Relaxed structures: PtNi2Si3

Films of PtNi2Si3 with (11-20) faces were cut to different thicknesses. Each has the bulk's composition, and bare surfaces. Indices refer to the conventional cell of the ordered crystal (R3m). The in-plane lattice was held at the bulk's, and all atoms relaxed.

The (11-20) surface of PtNi2Si3 (R3m), 3.7 Å film, relaxed in r2SCAN (doubtful: the cells may differ in a second way, such as a distortion that only some of them made, so their differences needn't come from the stated change):
12
Lattice="7.1682 0.0069 0 -1.9231 6.1261 0 0 0 14.8522" pbc="T T F"
Ni 1.03 5.505 6.141
Si -1.143 5.649 6.308
Ni -0.57 3.392 6.418
Si 6.12 1.089 6.715
Si 1.782 3.507 6.809
Pt 3.971 2.318 7.029
Pt 3.01 5.381 7.823
Si 2.744 0.444 8.043
Si 5.159 4.152 8.137
Ni 0.392 0.329 8.434
Si -0.182 2.586 8.545
Ni 1.991 2.442 8.711

The (11-20) surface of PtNi2Si3 (R3m), 3.7 Å film, relaxed in PBEsol (doubtful: the cells may differ in a second way, such as a distortion that only some of them made, so their differences needn't come from the stated change):
12
Lattice="7.1332 -0.0037 0 -1.9228 6.1253 0 0 0 14.8522" pbc="T T F"
Ni 1.022 5.484 6.137
Si -1.154 5.645 6.294
Ni -0.577 3.396 6.431
Si 6.078 1.093 6.686
Si 1.771 3.49 6.812
Pt 3.963 2.322 7.052
Pt 3.002 5.384 7.8
Si 2.732 0.427 8.041
Si 5.117 4.155 8.167
Ni 0.384 0.334 8.421
Si -0.192 2.582 8.558
Ni 1.983 2.421 8.715

The (11-20) surface of PtNi2Si3 (R3m), 5.6 Å film, relaxed in r2SCAN (doubtful: the cells may differ in a second way, such as a distortion that only some of them made, so their differences needn't come from the stated change):
18
Lattice="7.1682 0.0069 0 -1.9231 6.1261 0 0 0 16.7045" pbc="T T F"
Pt 3.896 2.51 6.523
Si 1.509 3.768 6.508
Si -0.609 5.349 6.488
Ni 1.501 6.09 6.461
Ni -0.816 3.112 6.564
Si 5.685 0.875 6.747
Ni 0.18 0.03 8.352
Si 2.405 0.601 8.352
Si 0.224 2.331 8.352
Ni 2.32 2.827 8.352
Si 4.974 3.77 8.352
Pt 3.058 5.283 8.352
Si 5.685 0.875 9.957
Ni -0.816 3.112 10.141
Pt 3.896 2.51 10.181
Si 1.509 3.768 10.196
Si -0.609 5.349 10.216
Ni 1.501 6.09 10.243

The (11-20) surface of PtNi2Si3 (R3m), 5.6 Å film, relaxed in PBEsol (doubtful: the cells may differ in a second way, such as a distortion that only some of them made, so their differences needn't come from the stated change):
18
Lattice="7.1332 -0.0037 0 -1.9228 6.1253 0 0 0 16.7045" pbc="T T F"
Ni 1.5 6.079 6.444
Pt 3.855 2.482 6.539
Ni -0.829 3.118 6.55
Si 1.508 3.766 6.493
Si -0.623 5.356 6.494
Si 5.665 0.861 6.758
Ni 0.19 0.042 8.352
Si 2.447 0.609 8.352
Si 0.192 2.34 8.352
Ni 2.281 2.829 8.352
Si 4.942 3.758 8.352
Pt 3.029 5.261 8.352
Si 5.665 0.861 9.947
Pt 3.855 2.482 10.165
Ni -0.829 3.118 10.155
Si 1.508 3.766 10.211
Si -0.623 5.356 10.211
Ni 1.5 6.079 10.261

The (11-20) surface of PtNi2Si3 (R3m), 7.4 Å film, relaxed in r2SCAN (doubtful: the cells may differ in a second way, such as a distortion that only some of them made, so their differences needn't come from the stated change):
24
Lattice="7.1682 0.0069 0 -1.9231 6.1261 0 0 0 18.5567" pbc="T T F"
Si -0.35 5.322 6.004
Ni 3.595 0.044 6.162
Si 5.709 1.114 6.735
Pt 3.672 2.622 6.724
Si 1.484 3.855 6.814
Ni -0.873 3.314 6.971
Si 2.377 0.768 7.9
Ni -1.589 5.827 7.887
Pt 3.097 5.315 8.08
Si 0.196 2.041 8.5
Si 4.757 3.649 8.638
Ni 2.227 2.92 8.784
Ni 1.265 5.983 9.773
Si 5.718 0.585 9.919
Si -0.765 5.105 10.057
Pt 4.059 2.252 10.476
Ni -0.627 2.764 10.669
Si 1.416 3.831 10.657
Ni 0.088 0.251 11.585
Si 2.445 0.792 11.742
Si 4.748 4.178 11.822
Pt 2.71 5.685 11.833
Ni 2.633 3.107 12.394
Si 0.612 2.258 12.553

The (11-20) surface of PtNi2Si3 (R3m), 7.4 Å film, relaxed in PBEsol (doubtful: the cells may differ in a second way, such as a distortion that only some of them made, so their differences needn't come from the stated change):
24
Lattice="7.1332 -0.0037 0 -1.9228 6.1253 0 0 0 18.5567" pbc="T T F"
Si -0.372 5.325 5.996
Ni 3.584 0.037 6.145
Si 5.675 1.103 6.745
Pt 3.658 2.617 6.731
Si 1.462 3.844 6.824
Ni -0.877 3.32 6.976
Si 2.384 0.772 7.89
Ni -1.592 5.832 7.877
Pt 3.067 5.291 8.067
Si 0.189 2.051 8.524
Si 4.728 3.631 8.655
Ni 2.224 2.909 8.8
Ni 1.262 5.971 9.757
Si 5.69 0.569 9.902
Si -0.773 5.114 10.032
Pt 4.029 2.229 10.49
Ni -0.631 2.769 10.68
Si 1.422 3.835 10.667
Ni 0.084 0.257 11.581
Si 2.424 0.781 11.733
Si 4.713 4.166 11.812
Pt 2.697 5.68 11.826
Ni 2.623 3.1 12.412
Si 0.589 2.263 12.56
